Crystal record: CrCoAs (P4/nmm)

This crystal was modelled from MnCoAs (P4/nmm; itself made from LiFeAs by substitution) by replacing Mn by Cr.

Method
VASP relaxed the cell in LDA, with PBE PAW potentials (Cr_pv, Co, As), a 500 eV cutoff, Gaussian smearing of 0.1 eV. A copy was also relaxed with the machine-learned potential PET-OMat-S.

Computing times, on virtual CPUs of a shared server
Method | k-points | One run
LDA (VASP) | 11×11×6 | 2.4 min on 2 CPUs
PET-OMat-S | n/a | under 1 s on 1 CPU
One run is the wall time to compute the 6-atom cell from scratch, at fixed geometry with those k-points, plus any analysis of its bands, orbitals and charges, which differs between methods.

The density of states is a broadened average over interpolated bands, and can be 20% or more from the value at the Fermi level itself. Bulk CrCoAs was computed with parallel spins. At its relaxed geometry under LDA, the lower of two antiparallel starts ends about 35 meV per magnetic atom higher, and no other order was tried.

Structure
The crystal is tetragonal, P4/nmm (No. 129, origin choice 1), with a = 3.513 Å, c = 5.841 Å. Its sites are Cr 2c (0, 1/2, 0.164); Co 2b (0, 0, 1/2); As 2c (1/2, 0, 0.239).

Stability
At 0 K, PET-OMat-S finds no imaginary vibration in a supercell of 48 atoms.

Properties
Property | LDA | PET-OMat-S
Formation energy (eV/atom) | −0.157 | −0.114
Spin moment per atom (μB) | 0.62 | n/a
Volume per atom (Å³) | 12.02 | 13.06
Bulk modulus (GPa) | n/a | 67
Density of states at E_F (states/eV per atom) | 1.07 | n/a

It has no band gap in LDA, and the states at the Fermi level are mainly Cr d and Co d.